Computed properties of YTlSnI6 (P312)

YTlSnI6 was modelled from YTlGeBr6 (P312) by replacing Br by I, then replacing Ge by Sn.

We optimised the atoms and lattice with plane-wave r2SCAN in our DFT code, keeping the symmetry. We then ran G0W0@HSE06 (VASP) on the result. For comparison we relaxed it with PBEsol (our DFT code).

Computing times, on virtual CPUs of a shared AMD EPYC server
Method | k-points | One run
r2SCAN (our DFT code) | 4×4×4 | 77 s on 1 CPU
PBEsol (our DFT code) | 4×4×4 | 52 s on 1 CPU
r2SCAN+SOC (our DFT code) | 4×4×4 | 87 s on 2 CPUs
MS-PBEl (VASP) | 4×4×4 | not given
PBE0 (VASP) | 2×2×2 | not given
HSE06 (VASP) | 2×2×2 | not given
G0W0@HSE06 (VASP) | 2×2×2 | not given
evGW0@r2SCAN (VASP) | 2×2×2 | not given
One run is the wall time to compute the 9-atom cell from scratch, at fixed geometry with those k-points, plus any analysis of its bands, orbitals and charges, which differs between methods. Semilocal runs correct the energies, forces and stresses of PBE0 (VASP) and HSE06 (VASP) for a coarse k-mesh, and a single run's time leaves them out.

The G0W0@HSE06 gap is rough, as its basis and k-mesh aren't fully converged. Spin-orbit coupling is left out of the properties listed below, though the crystal holds I and Tl. The formation energy's elemental references include the I2 molecule.

data_YTlSnI6
_symmetry_space_group_name_H-M 'P312'
_symmetry_Int_Tables_number 149
_cell_length_a 7.982
_cell_length_b 7.982
_cell_length_c 7.512
_cell_angle_alpha 90
_cell_angle_beta 90
_cell_angle_gamma 120
loop_
_atom_site_label
_atom_site_fract_x
_atom_site_fract_y
_atom_site_fract_z
Sn1 0.6667 0.3333 0.5
I1 0.0129 0.3689 0.2639
Y1 0.3333 0.6667 0.5
Tl1 0 0 0

Property | r2SCAN | G0W0@HSE06 | PBEsol
Band gap (eV) | 2.97 | 4.27 | 2.53
Formation energy (eV/atom) | −1.234 | n/a | −1.127
Volume per atom (Å³) | 46.05 | n/a | 43.42
Bulk modulus (GPa) | n/a | n/a | 14
Harmonic-mean hole mass (m_e) | 2.43 | n/a | 2.14
Mean electronic permittivity | 4.71 | n/a | 5.49

In r2SCAN the gap is indirect; the valence edge is mainly I p; the conduction edge is mainly Y d. The self-consistent evGW0@r2SCAN in the program VASP gives a band gap of 4.30 eV. Local-orbital BLYP in the program SIESTA disagrees on the volume per atom, giving 51.66 Å³.

At 0 K, r2SCAN finds a vibration that is very soft or unstable, though local-orbital BLYP in the program SIESTA finds no imaginary vibration at the zone centre.